Sr2MgTe3 (P-3m1)

Sr2MgTe3 was derived from Sr2MgS3 (P-3m1) by replacing S by Te.

Method
The geometry is from r2SCAN (our DFT code, 500 eV cutoff) under symmetry constraints. Single-point runs followed with the hybrid HSE06 (VASP).

Computing times, on virtual CPUs of a shared AMD EPYC server
Method | k-points | One run
r2SCAN (our DFT code) | 7×7×3 | not given
r2SCAN (VASP) | 7×7×3 | not given
GLLB-SC (GPAW) | 7×7×3 | 2.6 min on 1 CPU
TASK (GPAW) | 7×7×3 | 4.5 min on 1 CPU
HSE06 (VASP) | 4×4×2 | not given
DD-r2SCANH (VASP) | 4×4×2 | not given
One run is the wall time to compute the 6-atom cell from scratch, at fixed geometry with those k-points, plus any analysis of its bands, orbitals and charges, which differs between methods. One run of DD-r2SCANH (VASP) leaves out the run for its permittivity.

Spin-orbit coupling is left out of the properties listed below, though the crystal holds Te. For the thermal conductivity, force constants were fitted to randomly displaced supercells, with k-meshes of their own, for the phonons' Boltzmann equation with three-phonon, four-phonon and isotope scattering. The crystal is perfect, ordered and at its 0 K volume, and conduction and scattering by electrons are left out. With r2SCAN or PBEsol, half of about 90 measured crystals came within a fifth and nine in ten within a factor of 2, not counting the softest and most anharmonic, for which no value is given. Heat that tunnels between modes is added, by Wigner's formula. Where vibrations are sensitive to thermal motion, as here, PBEsol has typically come out a sixth too low. A random alloy can conduct several times less than an ordered one, and tens of times less if its masses differ widely. A learned potential lacks long-range dipole forces, and is typically 10 to 25% from DFT.

Properties
Band gap (eV): r2SCAN gives 2.15, HSE06 gives 2.44
Formation energy (eV/atom): r2SCAN gives −1.655
Volume per atom (Å³): r2SCAN gives 33.66
Mean lattice thermal conductivity at 300 K (W/(m K)): r2SCAN gives 1.82

In r2SCAN the gap is indirect; the valence edge is mainly Te p; the conduction edge is mainly Sr d. GLLB-SC in the program GPAW disagrees on the band gap, giving 3.37 eV. LDA in the program Quantum ESPRESSO disagrees on the band gap, giving 1.39 eV.

Stability
At 0 K, r2SCAN finds no imaginary vibration at the zone centre.

Structure
{"space_group": "P-3m1 (No. 164)", "abc_angstrom": [4.556, 4.556, 11.239], "angles": [90, 90, 120], "sites": [["Mg", "1a", 0, 0, 0], ["Te", "1b", 0, 0, 0.5], ["Te", "2d", 0.6667, 0.3333, 0.1411], ["Sr", "2d", 0.3333, 0.6667, 0.322]]}